Relaxed structures: WRh2Cu

In WRh2Cu, a fraction x of the W atoms was replaced by Mo. Every composition used one cell of 8 atoms with 2 of these sites, and the atoms and the lattice relaxed.

WRh2Cu (Fmmm), relaxed in r2SCAN (our DFT code):
{"group": "Fmmm", "cell": {"a": 5.49, "b": 5.491, "c": 7.237}, "sites": [["Cu", "4b", 0, 0, 0.5], ["Rh", "8f", 0.25, 0.25, 0.25], ["W", "4a", 0, 0, 0]]}

WRh2Cu (started in Fmmm), relaxed in PBEsol (our DFT code) (doubtful: it relaxed to a cell whose proportions differ from the given one's by over 8%):
{"group": "I4/mmm", "cell": {"a": 3.854, "c": 7.248}, "sites": [["Cu", "2b", 0, 0, 0.5], ["Rh", "4d", 0, 0.5, 0.25], ["W", "2a", 0, 0, 0]]}

WRh2Cu (Fmmm), relaxed in vdW-DF3-opt1 (Quantum ESPRESSO):
{"group": "Fmmm", "cell": {"a": 5.468, "b": 5.469, "c": 7.271}, "sites": [["Cu", "4b", 0, 0, 0.5], ["Rh", "8f", 0.25, 0.25, 0.25], ["W", "4a", 0, 0, 0]]}

WRh2Cu (Fmmm), relaxed in r2SCAN+SOC (our DFT code):
{"group": "Fmmm", "cell": {"a": 5.492, "b": 5.493, "c": 7.231}, "sites": [["Cu", "4b", 0, 0, 0.5], ["Rh", "8f", 0.25, 0.25, 0.25], ["W", "4a", 0, 0, 0]]}

WRh2Cu (Fmmm), relaxed in HSE06 (our DFT code):
{"group": "Fmmm", "cell": {"a": 5.497, "b": 5.498, "c": 7.162}, "sites": [["Cu", "4b", 0, 0, 0.5], ["Rh", "8f", 0.25, 0.25, 0.25], ["W", "4a", 0, 0, 0]]}

WRh2Cu (started in Fmmm), relaxed in optB88-vdW (CP2K):
{"group": "I4/mmm", "cell": {"a": 3.926, "c": 7.295}, "sites": [["Cu", "2b", 0, 0, 0.5], ["Rh", "4d", 0, 0.5, 0.25], ["W", "2a", 0, 0, 0]]}

MoWRh4Cu2 (Cmmm), relaxed in PBEsol (our DFT code) (doubtful: it relaxed to a cell whose proportions differ from the given one's by over 8%):
{"group": "Cmmm", "cell": {"a": 5.438, "b": 7.266, "c": 5.438}, "sites": [["Cu", "2b", 0, 0.5, 0], ["Cu", "2d", 0, 0, 0.5], ["Mo", "2a", 0, 0, 0], ["Rh", "8m", 0.25, 0.25, 0.25], ["W", "2c", 0, 0.5, 0.5]]}

MoWRh4Cu2 (Cmmm), relaxed in vdW-DF3-opt1 (Quantum ESPRESSO):
{"group": "Cmmm", "cell": {"a": 5.457, "b": 7.288, "c": 5.456}, "sites": [["Cu", "2b", 0, 0.5, 0], ["Cu", "2d", 0, 0, 0.5], ["Mo", "2a", 0, 0, 0], ["Rh", "8m", 0.25, 0.25, 0.2499], ["W", "2c", 0, 0.5, 0.5]]}

MoWRh4Cu2 (Cmmm), relaxed in r2SCAN+SOC (our DFT code):
{"group": "Cmmm", "cell": {"a": 5.48, "b": 7.257, "c": 5.48}, "sites": [["Cu", "2b", 0, 0.5, 0], ["Cu", "2d", 0, 0, 0.5], ["Mo", "2a", 0, 0, 0], ["Rh", "8m", 0.25, 0.25, 0.2503], ["W", "2c", 0, 0.5, 0.5]]}

MoWRh4Cu2 (Cmmm), relaxed in HSE06 (our DFT code):
{"group": "Cmmm", "cell": {"a": 5.484, "b": 7.183, "c": 5.481}, "sites": [["Cu", "2b", 0, 0.5, 0], ["Cu", "2d", 0, 0, 0.5], ["Mo", "2a", 0, 0, 0], ["Rh", "8m", 0.25, 0.25, 0.25], ["W", "2c", 0, 0.5, 0.5]]}

MoWRh4Cu2 (Cmmm), relaxed in optB88-vdW (CP2K):
{"group": "Cmmm", "cell": {"a": 5.538, "b": 7.334, "c": 5.538}, "sites": [["Cu", "2b", 0, 0.5, 0], ["Cu", "2d", 0, 0, 0.5], ["Mo", "2a", 0, 0, 0], ["Rh", "8m", 0.25, 0.25, 0.2506], ["W", "2c", 0, 0.5, 0.5]]}

MoRh2Cu (started in I4/mmm), relaxed in vdW-DF3-opt1 (Quantum ESPRESSO):
{"group": "Fmmm", "cell": {"a": 5.443, "b": 5.444, "c": 7.307}, "sites": [["Cu", "4b", 0, 0, 0.5], ["Mo", "4a", 0, 0, 0], ["Rh", "8f", 0.25, 0.25, 0.25]]}

MoRh2Cu (started in I4/mmm), relaxed in r2SCAN+SOC (our DFT code):
{"group": "Fmmm", "cell": {"a": 5.467, "b": 5.468, "c": 7.282}, "sites": [["Cu", "4b", 0, 0, 0.5], ["Mo", "4a", 0, 0, 0], ["Rh", "8f", 0.25, 0.25, 0.25]]}

MoRh2Cu (started in I4/mmm), relaxed in optB88-vdW (CP2K):
{"group": "Fmmm", "cell": {"a": 5.521, "b": 5.523, "c": 7.375}, "sites": [["Cu", "4b", 0, 0, 0.5], ["Mo", "4a", 0, 0, 0], ["Rh", "8f", 0.25, 0.25, 0.25]]}
